Relaxed structures: Re2MoTe6

Hydrostatic pressure was applied to Re2MoTe6. The atoms and the lattice relaxed at each pressure.

Re2MoTe6 (C2/m), at 2 GPa, relaxed in r2SCAN+rVV10 (VASP):
{"group": "C2/m", "cell": {"a": 17.104, "b": 3.418, "c": 7.988, "beta": 112.5}, "sites": [["Mo", "2a", 0, 0, 0], ["Re", "4i", 0.1458, 0.5, 0.2851], ["Te", "4i", 0.0086, 0.5, 0.7306], ["Te", "4i", 0.1683, 0, 0.0556], ["Te", "4i", 0.1792, 0, 0.5714]]}

Re2MoTe6 (C2/m), at 2 GPa, relaxed in rev-vdW-DF2 (VASP):
{"group": "C2/m", "cell": {"a": 17.027, "b": 3.402, "c": 7.956, "beta": 112.38}, "sites": [["Mo", "2a", 0, 0, 0], ["Re", "4i", 0.145, 0.5, 0.2837], ["Te", "4i", 0.0103, 0.5, 0.7278], ["Te", "4i", 0.1693, 0, 0.0522], ["Te", "4i", 0.1786, 0, 0.5741]]}

Re2MoTe6 (C2/m), at 4 GPa, relaxed in r2SCAN+rVV10 (VASP):
{"group": "C2/m", "cell": {"a": 16.868, "b": 3.383, "c": 7.873, "beta": 111.82}, "sites": [["Mo", "2a", 0, 0, 0], ["Re", "4i", 0.1456, 0.5, 0.2851], ["Te", "4i", 0.0102, 0.5, 0.7275], ["Te", "4i", 0.1692, 0, 0.0519], ["Te", "4i", 0.1786, 0, 0.5746]]}

Re2MoTe6 (C2/m), at 4 GPa, relaxed in rev-vdW-DF2 (VASP):
{"group": "C2/m", "cell": {"a": 16.811, "b": 3.369, "c": 7.849, "beta": 111.78}, "sites": [["Mo", "2a", 0, 0, 0], ["Re", "4i", 0.1448, 0.5, 0.2837], ["Te", "4i", 0.0117, 0.5, 0.725], ["Te", "4i", 0.1701, 0, 0.0484], ["Te", "4i", 0.178, 0, 0.5771]]}

Re2MoTe6 (C2/m), at 6 GPa, relaxed in r2SCAN+rVV10 (VASP):
{"group": "C2/m", "cell": {"a": 16.691, "b": 3.353, "c": 7.787, "beta": 111.37}, "sites": [["Mo", "2a", 0, 0, 0], ["Re", "4i", 0.1455, 0.5, 0.2849], ["Te", "4i", 0.0114, 0.5, 0.7251], ["Te", "4i", 0.1698, 0, 0.0486], ["Te", "4i", 0.1781, 0, 0.5769]]}

Re2MoTe6 (C2/m), at 6 GPa, relaxed in rev-vdW-DF2 (VASP):
{"group": "C2/m", "cell": {"a": 16.645, "b": 3.339, "c": 7.769, "beta": 111.33}, "sites": [["Mo", "2a", 0, 0, 0], ["Re", "4i", 0.1447, 0.5, 0.2837], ["Te", "4i", 0.0129, 0.5, 0.7229], ["Te", "4i", 0.1706, 0, 0.0454], ["Te", "4i", 0.1775, 0, 0.5794]]}

Re2MoTe6 (C2/m), at 8 GPa, relaxed in r2SCAN+rVV10 (VASP):
{"group": "C2/m", "cell": {"a": 16.541, "b": 3.327, "c": 7.715, "beta": 110.99}, "sites": [["Mo", "2a", 0, 0, 0], ["Re", "4i", 0.1454, 0.5, 0.2848], ["Te", "4i", 0.0124, 0.5, 0.7232], ["Te", "4i", 0.1703, 0, 0.0459], ["Te", "4i", 0.1777, 0, 0.5788]]}

Re2MoTe6 (C2/m), at 8 GPa, relaxed in rev-vdW-DF2 (VASP):
{"group": "C2/m", "cell": {"a": 16.503, "b": 3.314, "c": 7.701, "beta": 110.95}, "sites": [["Mo", "2a", 0, 0, 0], ["Re", "4i", 0.1446, 0.5, 0.2838], ["Te", "4i", 0.0139, 0.5, 0.7212], ["Te", "4i", 0.1711, 0, 0.0431], ["Te", "4i", 0.1772, 0, 0.5811]]}
